Ag2BiAsS4 (C2/m)

The starting structure is that of AgBiSe2 (R-3m), with Se replaced by S and half of the Bi replaced by As in one ordered arrangement.

Structure relaxed by PBEsol in the program VASP. Also run on that structure: the hybrid HSE06 (PySCF). Relaxed separately: the machine-learned potential PET-OMat-S+D3(BJ).

Computing times, on virtual CPUs of a shared server
Method | k-points | One run
PBEsol (VASP) | 7×7×4 | not given
revTPSS (VASP) | 7×7×4 | not given
HSE06 (PySCF) | 4×4×2 | 1.7 h on 1 CPU
PET-OMat-S+D3(BJ) | n/a | under 1 s on 1 CPU
One run is the wall time to compute the 8-atom cell from scratch, at fixed geometry with those k-points, plus any analysis of its bands, orbitals and charges, which differs between methods.

A machine-learned potential finds that this structure, once disturbed, distorts and gains at least 61 meV per atom. Spin-orbit coupling is left out of the properties listed below, though the crystal holds Bi. The formation energy's elemental references include the S8 molecule.

The crystal is monoclinic (C2/m). Its primitive cell in JSON:
{"lattice_angstrom": [[6.2202, -1.9216, 0.002], [6.2202, 1.9216, 0.002], [-1.2058, 0.0, 6.5804]], "species": ["S", "S", "S", "S", "As", "Ag", "Ag", "Bi"], "fractional": [[0.369, 0.369, 0.6442], [0.631, 0.631, 0.3558], [0.8782, 0.8782, 0.1061], [0.1218, 0.1218, 0.8939], [0.5, 0.5, 0.0], [0.7389, 0.7389, 0.7498], [0.2611, 0.2611, 0.2502], [0.0, 0.0, 0.5]]}

Property | PBEsol | HSE06 | PET-OMat-S+D3(BJ)
Band gap (eV) | 0.08 | 0.49 | n/a
Formation energy (eV/atom) | −0.162 | n/a | −0.234
Volume per atom (Å³) | 19.66 | n/a | 19.91
Bulk modulus (GPa) | n/a | n/a | 73

At 0 K, PET-OMat-S+D3(BJ) finds it unstable, with imaginary vibration at the zone centre (down to 147i cm⁻¹).